Relaxed structures: La2O2Se

One point defect at a time was put into strained La2O2Se: O vacancy; La vacancy. The perfect cell has 30 atoms. Its lattice was held, and the atoms relaxed.

La2O2Se (C2/m), under +1% of biaxial strain in the (10-10) plane, relaxed in PBEsol (VASP):
{"group": "C2/m", "cell": {"a": 6.945, "b": 4.086, "c": 7.164, "beta": 90.12}, "sites": [["La", "4i", 0.1665, 0.5, 0.2884], ["O", "4i", 0.1683, 0.5, 0.6237], ["Se", "2a", 0, 0, 0]]}

A neutral O vacancy in La2O2Se (C2/m), under +1% of biaxial strain in the (10-10) plane, 30-atom cell, relaxed in PBEsol (VASP):
29
Lattice="8.1723 0 0 2.0431 -7.1607 3.4654 0 -7.1713 -6.9524" pbc="T T T"
Se 8.181 -7.198 -6.926
La 2.146 -9.229 -5.864
La 6.023 -9.23 -5.865
O 4.085 -9.871 -4.629
La 4.084 -5.109 -4.637
La 8.175 -5.108 -4.637
Se 6.117 -14.289 -3.501
Se 2.026 -7.188 -3.492
Se 6.147 -7.185 -3.498
O 8.18 -11.591 -2.367
O 4.081 -11.636 -2.307
La 4.085 -9.224 -2.319
O 4.083 -4.477 -2.311
O 8.175 -4.481 -2.312
La 8.174 -9.222 -2.211
O 2.051 -9.86 -1.164
O 6.122 -9.866 -1.167
La 2.038 -5.105 -1.166
La 6.135 -5.101 -1.168
O 2.039 -2.706 -1.194
O 6.133 -2.701 -1.194
Se 4.088 -7.153 0.006
Se 8.171 -7.15 -0.001
La 6.127 -9.24 1.148
La 2.045 -9.234 1.155
O 2.001 -4.421 1.188
O 6.172 -4.421 1.182
La 8.177 -5.197 2.317
La 4.084 -5.088 2.328

A neutral La vacancy in La2O2Se (C2/m), under +1% of biaxial strain in the (10-10) plane, 30-atom cell, spin-polarized, relaxed in PBEsol (VASP):
29
Lattice="8.1723 0 0 2.0431 -7.1607 3.4654 0 -7.1713 -6.9524" pbc="T T T"
La 2.015 -9.349 -5.779
La 6.149 -9.33 -5.781
O 8.172 -9.607 -4.656
O 4.084 -9.816 -4.568
La 4.1 -5.091 -4.628
La 8.16 -5.098 -4.643
Se 2.044 -7.192 -3.447
Se 6.142 -7.203 -3.402
La 8.173 -9.367 -2.362
O 4.093 -11.672 -2.293
La 4.091 -9.285 -2.31
O 4.081 -4.48 -2.309
O 8.183 -4.493 -2.32
O 8.17 -11.603 -1.909
O 2.085 -9.858 -1.194
O 6.09 -9.851 -1.161
O 2.015 -2.666 -1.228
O 6.153 -2.669 -1.235
La 2.053 -5.063 -1.144
La 6.128 -5.051 -1.148
Se 4.094 -7.189 -0.026
Se 8.178 -7.168 0.011
Se 4.087 -0.045 0.005
O 2.359 -4.406 0.977
O 5.83 -4.397 0.976
La 2.045 -9.279 1.112
La 6.129 -9.274 1.146
La 4.101 -5.063 2.291
Se 10.141 -7.149 3.359
